Sn3SiO8 (P3)

This crystal was derived from SiO2 (P6322) by replacing 75% of the Si by Sn in an ordered pattern.

We optimised the atoms and lattice with plane-wave HSE06 in VASP, keeping the symmetry. For comparison we relaxed it with r2SCAN (VASP) and the machine-learned potential SevenNet-0.

Computing times, on virtual CPUs of a shared Intel Xeon server
Method | k-points | One run
HSE06 (VASP) | 3×3×2 | 6.6 min on 12 CPUs
r2SCAN (VASP) | 5×5×3 | 6 min on 1 CPU
r2SCAN-L (VASP) | 5×5×3 | 7.6 min on 8 CPUs
DD-RSH-CAM (VASP) | 3×3×2 | 2.8 min on 12 CPUs
SevenNet-0 | n/a | under 1 s on 1 CPU
One run is the wall time to compute the 12-atom cell from scratch, at fixed geometry with those k-points, plus any analysis of its bands, orbitals and charges, which differs between methods. One run of DD-RSH-CAM (VASP) leaves out the run for its permittivity. Semilocal runs correct the energies, forces and stresses of HSE06 (VASP) for a coarse k-mesh, and a single run's time leaves them out.

A machine-learned potential finds that this structure, once disturbed, distorts and gains at least 26 meV per atom. The HSE06 k-mesh is coarse, which can put its gap about 0.05 eV off.

The crystal is trigonal (P3). Its primitive cell in POSCAR format:
Sn3SiO8
1.0
5.5532 0 0
-2.7766 4.8092 0
0 0 9.8544
O Sn Si
8 3 1
Direct
0.3333 0.6667 0.271
0.6667 0.3333 0.7427
0.353 0.0006 0.0078
0.3946 0.427 0.4887
0.9994 0.3524 0.0078
0.573 0.9676 0.4887
0.6476 0.647 0.0078
0.0324 0.6054 0.4887
0.3333 0.6667 0.0776
0.6667 0.3333 0.5493
0.6667 0.3333 0.936
0.3333 0.6667 0.434

Si has 4 O at 1.61 to 1.62 Å; Sn has 4 O at 1.91 to 1.93 Å.

At 0 K, SevenNet-0 finds it unstable, with imaginary vibration at the zone centre (down to 69i cm⁻¹).

Band gap (eV): HSE06 gives 4.24, r2SCAN gives 2.98
Formation energy (eV/atom): HSE06 gives −1.737, r2SCAN gives −1.804, SevenNet-0 gives −1.688
Volume per atom (Å³): HSE06 gives 21.93, r2SCAN gives 21.58, SevenNet-0 gives 22.36
Harmonic-mean electron mass (m_e): r2SCAN gives 0.495

In HSE06 the gap is nearly direct; the conduction edge is mainly Sn s, O s and O p. The hybrid DD-RSH-CAM in the program VASP disagrees on the band gap, giving 6.95 eV. The force field rigid-ion Morse disagrees on the volume per atom, giving 24.57 Å³.